Co2In2Al (Cmce)

The starting structure is that of V2GaSn2 (Cmce), with V replaced by Co, Sn replaced by In, and Ga replaced by Al.

VASP relaxed the atoms and the lattice in PBE, with PBE PAW potentials (Al, Co, In_d), a 520 eV cutoff, Gaussian smearing of 0.1 eV and 5×5×4 k-points along the computed cell's own vectors. The spins are collinear and spin–orbit coupling is left out, so no moment has an orbital part. An atom's moment is the part within a sphere round it, so the atoms' moments needn't add up to the cell's. In a test, such moments on V to Ni lay typically 0.2 to 0.4 μB from measured ordered moments. In a test, a search of spin orders like the one below ended with antiparallel spins for three in four known antiferromagnets, and with parallel ones for seven in eight ferromagnets.

Computing times, on virtual CPUs of a shared Intel Xeon server
Method | k-points | Work | Runs | Total CPU time
PBE (VASP) | 5×5×4 | 1 cell of 20 atoms, relaxed | 5 | 8.5 h
A total includes any relaxation, mostly from another method's geometry, and further runs for band edges, spin states, other properties or references, whose cells and meshes can differ.

The PBE formation energy is against the pure elements, each relaxed by the same method, and has no fitted corrections. In a test on known compounds, such values lay typically 0.05 eV per atom from measured enthalpies, and over 0.18 in one case of ten. It doesn't show whether the crystal is stable against other compounds.

The crystal is orthorhombic (Cmce). Its 20-atom cell in extended XYZ format, in Å:
20
Lattice="2.6999 -9.0463 0 2.6999 9.0463 0 0 0 6.5429" pbc="T T T"
Al 4.05 -0.391 4.907
Al 4.05 0.391 1.636
Al 1.35 0.391 1.636
Al 1.35 -0.391 4.907
Co 2.7 -1.26 3.027
Co 2.7 1.26 3.516
Co 2.7 7.786 0.245
Co 4.05 -2.917 4.907
Co 1.35 -2.917 4.907
Co 4.05 2.917 1.636
Co 2.7 -7.786 6.298
Co 1.35 2.917 1.636
In 2.7 -3.98 2.808
In 2.7 1.995 6.064
In 2.7 3.98 3.735
In 2.7 5.066 0.464
In 2.7 -5.066 6.079
In 2.7 -7.051 3.75
In 2.7 -1.995 0.479
In 2.7 7.051 2.793

Spin moments in μB, in the same order of atoms:
PBE: 0.00 0.00 0.00 0.00 0.38 0.38 0.38 1.01 1.01 1.01 0.38 1.01 −0.03 −0.02 −0.03 −0.03 −0.03 −0.02 −0.02 −0.02

Net spin moment of the 20-atom cell: PBE gives 5.25 μB
Formation energy: PBE gives −0.062 eV/atom
Volume: PBE gives 15.98 Å³ per atom

In PBE the state given has parallel spins, and no gap or one of under 0.1 eV. Its spins started with sizes of 2.5 μB on Co. The crystal was first relaxed from a start with parallel spins, and two other patterns of signs were then tried at that geometry. The first state is the one given. The nearest other had antiparallel spins that cancel, and lay 7 meV per atom of Co above it. So small a difference leaves the true order open. The relaxation kept the symmetry of the atoms and their starting spins. Any distortions of under 0.02 Å were then averaged out.